Tetragonal Rb2MgSiSe4 from first principles

Rb2MgSiSe4 was derived from K2MgGeS4 (I-42m) by replacing Ge by Si, then replacing K by Rb, then replacing S by Se.

How was it computed?
HSE06: hybrid DFT (our DFT code), gave the structure
r2SCAN: meta-GGA DFT (our DFT code), relaxed for itself
MACE-MPA-0: machine-learned potential, relaxed for itself
TASK: meta-GGA DFT (VASP), at the HSE06 geometry

Computing times, on virtual CPUs of a shared AMD EPYC server
Method | k-points | One run
HSE06 (our DFT code) | 5×5×5 | 58 s on 4 CPUs
r2SCAN (our DFT code) | 5×5×5 | 46 s on 1 CPU
TASK (VASP) | 5×5×5 | not given
mBJ (VASP) | 5×5×5 | not given
DD-RSH-CAM (our DFT code) | 3×3×3 | 78 s on 1 CPU
HSE06+BSE (VASP) | 5×5×5 | not given
MACE-MPA-0 | n/a | under 1 s on 1 CPU
One run is the wall time to compute the 8-atom cell from scratch, at fixed geometry with those k-points, plus any analysis of its bands, orbitals and charges, which differs between methods. One run of DD-RSH-CAM (our DFT code) leaves out the run for its permittivity. The time of a method with +BSE in its name includes its semilocal bands and screening, but not the run whose gap it borrows.

TASK is a meta-GGA for band gaps, whose exchange depends strongly on the kinetic energy density, with LDA correlation.

What does the calculation predict?
Property | Method and value
Band gap (eV) | HSE06 gives 3.75, r2SCAN gives 3.35, TASK gives 4.41
Formation energy (eV/atom) | HSE06 gives −1.140, r2SCAN gives −1.212, MACE-MPA-0 gives −1.018
Volume per atom (Å³) | HSE06 gives 29.27, r2SCAN gives 28.84, MACE-MPA-0 gives 30.24
Harmonic-mean electron mass (m_e) | TASK gives 0.763
Harmonic-mean hole mass (m_e) | r2SCAN gives 1.45, TASK gives 1.64
Highest TO phonon at Γ (cm⁻¹) | HSE06 gives 427, r2SCAN gives 417, MACE-MPA-0 gives 391

Excitons were added by the Bethe-Salpeter equation (HSE06+BSE, in VASP), on PBEsol bands moved rigidly to the gap of HSE06. The equation's k-mesh and limited bands can put its refractive index 5% off, or 10% near the absorption edge. HSE06's gap is often 1 to 3 eV too narrow in a wide-gap crystal, and about 1 eV in a thin film, which puts the excitons too low by as much, and an index up to 15% too high. In HSE06+BSE, the mean refractive index at 589 nm is 2.38.

What is known of its stability?
At 0 K, HSE06 finds no imaginary vibration at the zone centre, though MACE-MPA-0 finds it unstable against strain.

Where are the atoms?
data_Rb2MgSiSe4
_symmetry_space_group_name_H-M 'I-42m'
_symmetry_Int_Tables_number 121
_cell_length_a 8.366
_cell_length_b 8.366
_cell_length_c 6.69
_cell_angle_alpha 90
_cell_angle_beta 90
_cell_angle_gamma 90
loop_
_atom_site_label
_atom_site_fract_x
_atom_site_fract_y
_atom_site_fract_z
Mg1 0 0 0
Se1 0.3486 0.3486 0.215
Rb1 0 0.5 0
Si1 0 0 0.5

Mg has 4 Se at 2.62 Å; Si has 4 Se at 2.30 Å.